Tetragonal CGe2Pb5 from first principles

This crystal was derived from SnGe2Si5 (I-42m; itself made from Si by substitution) by replacing Sn by C, then replacing Si by Pb.

How was it computed?
Structure relaxed by r2SCAN in our DFT code. Relaxed separately: the hybrid HSE06 (our DFT code), PBEsol (our DFT code) and the machine-learned potential PET-MAD-S 1.6.

Computing times, on virtual CPUs of a shared AMD EPYC server
Method | k-points | One run
r2SCAN (our DFT code) | 9×9×9 | 2.5 min on 1 CPU
PBEsol (our DFT code) | 9×9×9 | 1.8 min on 1 CPU
TPSS (VASP) | 9×9×9 | not given
HLE17 (VASP) | 9×9×9 | not given
HSE06 (our DFT code) | 9×9×9 | 68 s on 16 CPUs
HISS (our DFT code) | 9×9×9 | 70 s on 16 CPUs
PET-MAD-S 1.6 | n/a | under 1 s on 1 CPU
One run is the wall time to compute the 8-atom cell from scratch, at fixed geometry with those k-points, plus any analysis of its bands, orbitals and charges, which differs between methods.

The formation energy's elemental references include diamond-cubic C. HSE06 tends to make a metal's bands too wide and its moments too large, so a GGA is often nearer to measurement. The density of states is a broadened average over interpolated bands, and can be 20% or more from the value at the Fermi level itself.

Where are the atoms?
The crystal is tetragonal (I-42m). Its primitive cell in POSCAR format:
CGe2Pb5
1.0
0 6.0189 -4.4764
0 6.0189 4.4764
4.4764 -6.0189 0
Pb Ge C
5 2 1
Direct
0.8249 0.4125 0
0.4125 0.8249 0
0 0 0
0.5875 0.5875 0.4124
0.1751 0.1751 0.5876
0.25 0.75 0.5
0.75 0.25 0.5
0.5 0.5 0

What is known of its stability?
At 0 K, r2SCAN finds no imaginary vibration at the zone centre. In r2SCAN it is unstable against its elements.

What does the calculation predict?
Property | Method and value
Formation energy (eV/atom) | r2SCAN gives 0.552, HSE06 gives 0.633, PBEsol gives 0.632, PET-MAD-S 1.6 gives 0.563
Volume per atom (Å³) | r2SCAN gives 30.15, HSE06 gives 29.79, PBEsol gives 29.71, PET-MAD-S 1.6 gives 30.17
Bulk modulus (GPa) | PET-MAD-S 1.6 gives 49
Density of states within 0.4 eV of E_F (states/eV per atom) | r2SCAN gives 0.24, HSE06 gives 0.19, PBEsol gives 0.28

It has no band gap in r2SCAN, and the states at the Fermi level are mainly Pb p and Ge p. It has none in HSE06 or HISS either.